Relaxed structures: In2Si2O7

In In2Si2O7, one In atom in 6 was replaced by Li, Se or Pd. All runs used one cell of 33 atoms, in which the atoms and the lattice relaxed.

Li substituting for In in In2Si2O7 (C2/m), 1 in 6, spin-polarized, relaxed in r2SCAN:
{"group": "C2", "cell": {"a": 12.687, "b": 8.692, "c": 7.21, "beta": 93.48}, "sites": [["In", "2a", 0, 0.6463, 0], ["In", "4c", 0.1644, 0.1414, 0.6682], ["In", "4c", 0.1671, 0.5255, 0.6678], ["Li", "2a", 0, 0.0257, 0], ["O", "2b", 0, 0.8349, 0.5], ["O", "4c", 0.0066, 0.4891, 0.7725], ["O", "4c", 0.0099, 0.1783, 0.7606], ["O", "4c", 0.0559, 0.8352, 0.1734], ["O", "4c", 0.1124, 0.3371, 0.493], ["O", "4c", 0.1592, 0.3221, 0.1524], ["O", "4c", 0.1609, 0.6782, 0.8974], ["O", "4c", 0.1682, 0.9861, 0.8877], ["O", "4c", 0.1732, 0.9906, 0.4387], ["O", "4c", 0.1733, 0.6803, 0.4431], ["O", "4c", 0.2315, 0.3337, 0.8305], ["Si", "4c", 0.0596, 0.3311, 0.2807], ["Si", "4c", 0.107, 0.8351, 0.3859], ["Si", "4c", 0.2311, 0.8326, 0.9483]]}

Li substituting for In in In2Si2O7 (C2/m), 1 in 6, spin-polarized, relaxed in PBEsol:
{"group": "C2", "cell": {"a": 12.68, "b": 8.7, "c": 7.216, "beta": 93.11}, "sites": [["In", "2a", 0, 0.6473, 0], ["In", "4c", 0.1639, 0.1407, 0.6683], ["In", "4c", 0.1673, 0.5258, 0.6671], ["Li", "2a", 0, 0.0245, 0], ["O", "2b", 0, 0.8317, 0.5], ["O", "4c", 0.0075, 0.4906, 0.7719], ["O", "4c", 0.0097, 0.1773, 0.7623], ["O", "4c", 0.0568, 0.8355, 0.1703], ["O", "4c", 0.1116, 0.3369, 0.4947], ["O", "4c", 0.1591, 0.325, 0.1524], ["O", "4c", 0.1616, 0.6772, 0.8974], ["O", "4c", 0.1667, 0.9874, 0.8902], ["O", "4c", 0.1727, 0.9908, 0.4383], ["O", "4c", 0.1741, 0.6785, 0.441], ["O", "4c", 0.2319, 0.3337, 0.8287], ["Si", "4c", 0.0586, 0.3317, 0.2818], ["Si", "4c", 0.1071, 0.8339, 0.3832], ["Si", "4c", 0.2305, 0.8333, 0.9494]]}

Se substituting for In in In2Si2O7 (C2/m), 1 in 6, spin-polarized, relaxed in r2SCAN:
{"group": "C2", "cell": {"a": 12.709, "b": 8.649, "c": 7.237, "beta": 95.85}, "sites": [["In", "2a", 0, 0.6386, 0], ["In", "4c", 0.1637, 0.5289, 0.6676], ["In", "4c", 0.1739, 0.1471, 0.6607], ["O", "2b", 0, 0.8698, 0.5], ["O", "4c", 0.0047, 0.4813, 0.7784], ["O", "4c", 0.0153, 0.1685, 0.7538], ["O", "4c", 0.045, 0.8476, 0.1638], ["O", "4c", 0.1143, 0.3388, 0.49], ["O", "4c", 0.1518, 0.2883, 0.1448], ["O", "4c", 0.1583, 0.6768, 0.8992], ["O", "4c", 0.1614, 0.6904, 0.4379], ["O", "4c", 0.1761, 0.0027, 0.4234], ["O", "4c", 0.1858, 0.9792, 0.8599], ["O", "4c", 0.2292, 0.337, 0.8337], ["Se", "2a", 0, 0.0221, 0], ["Si", "4c", 0.0599, 0.3213, 0.278], ["Si", "4c", 0.1008, 0.8525, 0.3836], ["Si", "4c", 0.2387, 0.8243, 0.9435]]}

Se substituting for In in In2Si2O7 (C2/m), 1 in 6, spin-polarized, relaxed in PBEsol:
{"group": "C2", "cell": {"a": 12.745, "b": 8.648, "c": 7.235, "beta": 95.44}, "sites": [["In", "2a", 0, 0.642, 0], ["In", "4c", 0.1637, 0.5278, 0.6681], ["In", "4c", 0.1745, 0.1449, 0.6618], ["O", "2b", 0, 0.8677, 0.5], ["O", "4c", 0.0047, 0.4842, 0.7764], ["O", "4c", 0.015, 0.1698, 0.7643], ["O", "4c", 0.047, 0.8453, 0.1641], ["O", "4c", 0.1111, 0.3352, 0.4942], ["O", "4c", 0.1546, 0.2952, 0.1488], ["O", "4c", 0.159, 0.6741, 0.9009], ["O", "4c", 0.1629, 0.6871, 0.4391], ["O", "4c", 0.1764, 0.0012, 0.4251], ["O", "4c", 0.1799, 0.9806, 0.8657], ["O", "4c", 0.2296, 0.3358, 0.8317], ["Se", "2a", 0, 0.0304, 0], ["Si", "4c", 0.06, 0.3239, 0.2787], ["Si", "4c", 0.1012, 0.8494, 0.3824], ["Si", "4c", 0.2364, 0.8253, 0.9449]]}

Pd substituting for In in In2Si2O7 (C2/m), 1 in 6, spin-polarized, relaxed in r2SCAN:
{"group": "C2", "cell": {"a": 12.71, "b": 8.598, "c": 7.212, "beta": 94.72}, "sites": [["In", "2a", 0, 0.6385, 0], ["In", "4c", 0.1645, 0.5257, 0.6651], ["In", "4c", 0.1666, 0.1402, 0.6693], ["O", "2b", 0, 0.8562, 0.5], ["O", "4c", 0.0024, 0.1709, 0.7775], ["O", "4c", 0.005, 0.4843, 0.7722], ["O", "4c", 0.0512, 0.8372, 0.1673], ["O", "4c", 0.1079, 0.3292, 0.4989], ["O", "4c", 0.1594, 0.6762, 0.8978], ["O", "4c", 0.1636, 0.9895, 0.8946], ["O", "4c", 0.1663, 0.6811, 0.4355], ["O", "4c", 0.1689, 0.3312, 0.1682], ["O", "4c", 0.1759, 0.9935, 0.4352], ["O", "4c", 0.2259, 0.333, 0.8329], ["Pd", "2a", 0, 0.0179, 0], ["Si", "4c", 0.0648, 0.328, 0.2797], ["Si", "4c", 0.1023, 0.8417, 0.3834], ["Si", "4c", 0.2293, 0.832, 0.9498]]}

Pd substituting for In in In2Si2O7 (C2/m), 1 in 6, spin-polarized, relaxed in PBEsol:
{"group": "C2", "cell": {"a": 12.706, "b": 8.607, "c": 7.212, "beta": 94.36}, "sites": [["In", "2a", 0, 0.6379, 0], ["In", "4c", 0.1643, 0.5258, 0.6645], ["In", "4c", 0.1664, 0.1398, 0.6699], ["O", "2b", 0, 0.8558, 0.5], ["O", "4c", 0.0021, 0.1693, 0.7787], ["O", "4c", 0.0054, 0.485, 0.7713], ["O", "4c", 0.0514, 0.8376, 0.1654], ["O", "4c", 0.107, 0.3284, 0.5007], ["O", "4c", 0.1592, 0.6752, 0.898], ["O", "4c", 0.1627, 0.9911, 0.8968], ["O", "4c", 0.1666, 0.6797, 0.434], ["O", "4c", 0.1694, 0.3334, 0.1689], ["O", "4c", 0.1761, 0.9944, 0.4351], ["O", "4c", 0.2269, 0.3331, 0.8309], ["Pd", "2a", 0, 0.0174, 0], ["Si", "4c", 0.0643, 0.3276, 0.2803], ["Si", "4c", 0.1029, 0.8415, 0.3821], ["Si", "4c", 0.2284, 0.8324, 0.9508]]}
